Relaxed structures: MgZrO3

Films of MgZrO3 with (11-20) faces were cut to different thicknesses. Each has the bulk's composition, and bare surfaces. The in-plane lattice was held at the bulk's, and all atoms relaxed.

The (11-20) surface of MgZrO3 (R3c), 5.3 Å film, relaxed in PBE (VASP):
20
Lattice="7.794 0 0 -0.5176 5.6677 0 0 0 17.7717" pbc="T T F"
O 0.842 3.291 6.523
O 6.972 0.458 6.964
O 2.91 0.92 7.017
Mg 7.03 4.231 7.338
Mg 2.143 4.598 7.284
Zr 0.974 1.494 7.378
Zr 5.082 0.867 8.059
O 5.892 2.829 8.122
O 3.881 4.561 8.096
O 0.655 5.089 8.556
O 0.914 2.255 9.215
O 5.634 5.663 9.649
O 4.14 1.727 9.676
Zr 4.824 3.701 9.712
Mg 7.289 1.397 10.434
Zr 0.715 4.328 10.394
Mg 2.402 1.764 10.488
O 6.713 3.292 10.808
O 2.651 3.754 10.754
O 1.101 0.457 11.248

The (11-20) surface of MgZrO3 (R3c), 8.0 Å film, relaxed in PBE (VASP):
30
Lattice="7.794 0 0 -0.5176 5.6677 0 0 0 20.4342" pbc="T T F"
O 1.615 2.824 6.589
O 6.937 0.816 6.844
O 4.283 4.858 6.893
Mg 2.48 4.305 7.527
Zr 0.97 1.34 7.567
Mg 6.222 4.484 7.578
Zr 5.01 1.021 7.65
O 3.002 0.854 8.196
O 0.349 4.789 8.283
O 5.559 2.859 8.597
O 5.809 0.075 9.295
O 0.575 2.013 9.432
O 2.793 3.703 9.463
Mg 2.634 1.687 10.134
Zr 0.748 4.046 10.144
Mg 6.531 1.687 10.3
Zr 4.645 4.046 10.29
O 4.472 2.013 11.003
O 6.69 3.703 10.971
O 1.912 0.075 11.14
O 1.662 2.859 11.837
O 6.899 0.854 12.238
O 4.246 4.789 12.151
Zr 1.113 1.021 12.784
Zr 4.867 1.34 12.868
Mg 6.377 4.305 12.907
Mg 2.325 4.484 12.856
O 0.386 4.858 13.541
O 3.04 0.816 13.59
O 5.512 2.824 13.845

The (11-20) surface of MgZrO3 (R3c), 10.7 Å film, relaxed in PBE (VASP):
40
Lattice="7.794 0 0 -0.5176 5.6677 0 0 0 23.0967" pbc="T T F"
O 1.623 2.81 6.58
O 6.938 0.812 6.852
O 4.277 4.839 6.892
Mg 2.46 4.296 7.524
Zr 0.973 1.345 7.587
Mg 6.244 4.487 7.554
Zr 4.999 0.994 7.653
O 3.001 0.838 8.222
O 0.357 4.796 8.276
O 5.578 2.856 8.585
O 5.807 0.061 9.285
O 0.586 2.024 9.441
O 2.782 3.677 9.46
Mg 2.601 1.642 10.208
Zr 4.65 3.979 10.212
Zr 0.758 4.106 10.161
Mg 6.552 1.692 10.274
O 4.488 1.991 11.041
O 6.697 3.735 10.978
O 1.91 0.03 11.255
O 1.651 2.863 11.842
O 6.956 0.901 12.119
O 4.229 4.825 12.056
Mg 6.294 4.525 12.823
Zr 4.908 1.145 12.885
Zr 1.016 1.273 12.936
Mg 2.342 4.475 12.889
O 3.041 0.843 13.637
O 0.327 4.858 13.655
O 5.548 2.895 13.811
O 5.837 0.022 14.512
O 0.616 1.962 14.821
O 2.742 3.672 14.874
Zr 4.74 3.827 15.444
Mg 6.503 1.653 15.543
Zr 0.714 4.179 15.51
Mg 2.719 1.462 15.573
O 4.536 2.005 16.204
O 6.679 3.646 16.245
O 1.364 5.644 16.516
